Computed properties of Zr2CO (P4/mmm)

Zr2CO was built from Zr2CN (P4/mmm; itself made from ZrN by substitution) by replacing N by O.

How was it computed?
PBEsol: plane-wave DFT (VASP), gave the structure
MACE-MPA-0: machine-learned potential, relaxed for itself
r2SCAN: meta-GGA DFT (VASP), relaxed for itself

Computing times, on virtual CPUs of a shared server
Method | k-points | One run
PBEsol (VASP) | 11×11×8 | 45 s on 1 CPU
r2SCAN (VASP) | 11×11×8 | 3.6 min on 1 CPU
MACE-MPA-0 | n/a | under 1 s on 1 CPU
One run is the wall time to compute the 4-atom cell from scratch, at fixed geometry with those k-points, plus any analysis of its bands, orbitals and charges, which differs between methods.

The density of states is a broadened average over interpolated bands, and can be 20% or more from the value at the Fermi level itself. The formation energy's elemental references include diamond-cubic C. The Fermi velocity is from interpolated bands, which at times puts it 10 to 20% too low.

Where are the atoms?
data_Zr2CO
_symmetry_space_group_name_H-M 'P4/mmm'
_symmetry_Int_Tables_number 123
_cell_length_a 3.26
_cell_length_b 3.26
_cell_length_c 4.598
_cell_angle_alpha 90
_cell_angle_beta 90
_cell_angle_gamma 90
loop_
_atom_site_label
_atom_site_fract_x
_atom_site_fract_y
_atom_site_fract_z
C1 0 0 0
O1 0.5 0.5 0.5
Zr1 0 0 0.5
Zr2 0.5 0.5 0

What does the calculation predict?
Property | PBEsol | MACE-MPA-0 | r2SCAN
Formation energy (eV/atom) | −1.838 | −1.772 | n/a
Volume per atom (Å³) | 12.21 | 12.57 | 12.50
Bulk modulus (GPa) | 237 | 252 | 231
Density of states at E_F (states/eV per atom) | 0.36 | n/a | 0.36
Shear modulus (GPa) | 140 | 115 | 139
Debye temperature from elasticity (K) | 634 | 583 | 636
Highest phonon at Γ (cm⁻¹) | 532 | 395 | n/a
Mean Fermi velocity (10⁵ m/s) | 7.5 | n/a | 7.6

It has no band gap in PBEsol, and the states at the Fermi level are mainly Zr d.

What is known of its stability?
At 0 K, PBEsol finds no imaginary vibration at the zone centre.